Relaxed structures: Zr4N5

One point defect at a time was put into Zr4N5: N vacancy (6-fold site); Zr vacancy (site 1 of 2). The perfect cell has 27 atoms. Its lattice was held, and the atoms relaxed.

Zr4N5 (C2/m), relaxed in r2SCAN+SOC:
{"group": "C2/m", "cell": {"a": 10.783, "b": 3.224, "c": 8.12, "beta": 122.58}, "sites": [["N", "2a", 0, 0, 0], ["N", "4i", 0.1243, 0.5, 0.3767], ["N", "4i", 0.1977, 0, 0.8113], ["Zr", "4i", 0.085, 0.5, 0.8837], ["Zr", "4i", 0.2327, 0, 0.3177]]}

A neutral N vacancy (6-fold site) in Zr4N5 (C2/m), 27-atom cell, relaxed in r2SCAN:
{"group": "C2/m", "cell": {"a": 10.783, "b": 9.672, "c": 8.12, "beta": 122.58}, "sites": [["N", "4g", 0, 0.3294, 0], ["N", "4i", 0.1187, 0.5, 0.3738], ["N", "4i", 0.198, 0, 0.8088], ["N", "8j", 0.1252, 0.1626, 0.3754], ["N", "8j", 0.1973, 0.332, 0.8112], ["Zr", "4i", 0.0883, 0.5, 0.8898], ["Zr", "4i", 0.2456, 0, 0.3271], ["Zr", "8j", 0.0862, 0.1732, 0.8728], ["Zr", "8j", 0.2301, 0.3332, 0.3158]]}

A neutral N vacancy (6-fold site) in Zr4N5 (C2/m), 27-atom cell, relaxed in PBEsol:
{"group": "C2/m", "cell": {"a": 10.701, "b": 9.608, "c": 8.066, "beta": 122.52}, "sites": [["N", "4g", 0, 0.3297, 0], ["N", "4i", 0.117, 0.5, 0.3745], ["N", "4i", 0.196, 0, 0.8072], ["N", "8j", 0.1247, 0.1616, 0.3762], ["N", "8j", 0.1968, 0.3316, 0.8109], ["Zr", "4i", 0.0898, 0.5, 0.8934], ["Zr", "4i", 0.2449, 0, 0.3273], ["Zr", "8j", 0.0876, 0.173, 0.8746], ["Zr", "8j", 0.2262, 0.3329, 0.3137]]}

A neutral N vacancy (6-fold site) in Zr4N5 (C2/m), 27-atom cell, relaxed in r2SCAN+SOC:
{"group": "C2/m", "cell": {"a": 10.783, "b": 9.671, "c": 8.12, "beta": 122.58}, "sites": [["N", "4g", 0, 0.3294, 0], ["N", "4i", 0.1187, 0.5, 0.3738], ["N", "4i", 0.198, 0, 0.8088], ["N", "8j", 0.1252, 0.1626, 0.3755], ["N", "8j", 0.1973, 0.332, 0.8112], ["Zr", "4i", 0.0883, 0.5, 0.8898], ["Zr", "4i", 0.2455, 0, 0.3271], ["Zr", "8j", 0.0862, 0.1732, 0.8728], ["Zr", "8j", 0.2301, 0.3332, 0.3158]]}

A neutral Zr vacancy (site 1 of 2) in Zr4N5 (C2/m), 27-atom cell, relaxed in r2SCAN:
26
Lattice="5.3915 -4.8359 -0.0168 5.3915 4.8359 -0.0168 -4.3508 0 6.8557" pbc="T T T"
N 5.432 -1.665 0.024
N 5.432 1.665 0.024
Zr 4.007 -3.258 0.819
Zr 4.007 3.258 0.819
Zr 3.761 0 0.967
N 2.557 -1.736 1.168
N 7.904 0 1.233
N 2.557 1.736 1.168
Zr 6.506 -1.714 2.154
Zr 6.506 1.714 2.154
N 5.193 0 2.502
N 5.025 -3.104 2.582
N 5.025 3.104 2.582
N 1.325 -3.185 4.269
N 1.325 3.185 4.269
N 1.226 0 4.457
Zr -0.057 -1.592 4.617
Zr 5.34 0 4.635
Zr -0.057 1.592 4.617
N 3.934 -1.583 5.495
N 3.934 1.583 5.495
N -1.46 0 5.638
Zr 2.492 -3.232 6.06
Zr 2.486 0 6.062
Zr 2.492 3.232 6.06
N 6.393 0 6.622

A neutral Zr vacancy (site 1 of 2) in Zr4N5 (C2/m), 27-atom cell, relaxed in PBEsol:
26
Lattice="5.3506 -4.8038 -0.0154 5.3506 4.8038 -0.0154 -4.3161 0 6.8137" pbc="T T T"
N 5.381 -1.645 0.023
N 5.381 1.645 0.023
Zr 3.974 -3.237 0.809
Zr 3.974 3.237 0.809
Zr 3.751 0 0.94
N 2.533 -1.719 1.162
N 7.837 0 1.229
N 2.533 1.719 1.162
Zr 6.453 -1.7 2.138
Zr 6.453 1.7 2.138
N 5.15 0 2.492
N 4.985 -3.091 2.569
N 4.985 3.091 2.569
N 1.324 -3.166 4.243
N 1.324 3.166 4.243
N 1.228 0 4.415
Zr -0.053 -1.584 4.603
Zr 5.305 0 4.614
Zr -0.053 1.584 4.603
N 3.908 -1.574 5.465
N 3.908 1.574 5.465
N -1.443 0 5.6
Zr 2.474 -3.211 6.032
Zr 2.465 0 6.029
Zr 2.474 3.211 6.032
N 6.348 0 6.592

A neutral Zr vacancy (site 1 of 2) in Zr4N5 (C2/m), 27-atom cell, relaxed in r2SCAN+SOC:
26
Lattice="5.3915 -4.8356 -0.017 5.3915 4.8356 -0.017 -4.351 0 6.8557" pbc="T T T"
N 5.432 -1.665 0.024
N 5.432 1.665 0.024
Zr 4.007 -3.258 0.819
Zr 4.007 3.258 0.819
Zr 3.761 0 0.967
N 2.557 -1.736 1.168
N 7.904 0 1.233
N 2.557 1.736 1.168
Zr 6.506 -1.714 2.154
Zr 6.506 1.714 2.154
N 5.193 0 2.502
N 5.024 -3.104 2.582
N 5.024 3.104 2.582
N 1.325 -3.185 4.269
N 1.325 3.185 4.269
N 1.226 0 4.457
Zr -0.058 -1.592 4.617
Zr 5.339 0 4.634
Zr -0.058 1.592 4.617
N 3.934 -1.582 5.495
N 3.934 1.582 5.495
N -1.46 0 5.638
Zr 2.491 -3.232 6.06
Zr 2.486 0 6.062
Zr 2.491 3.232 6.06
N 6.393 0 6.621
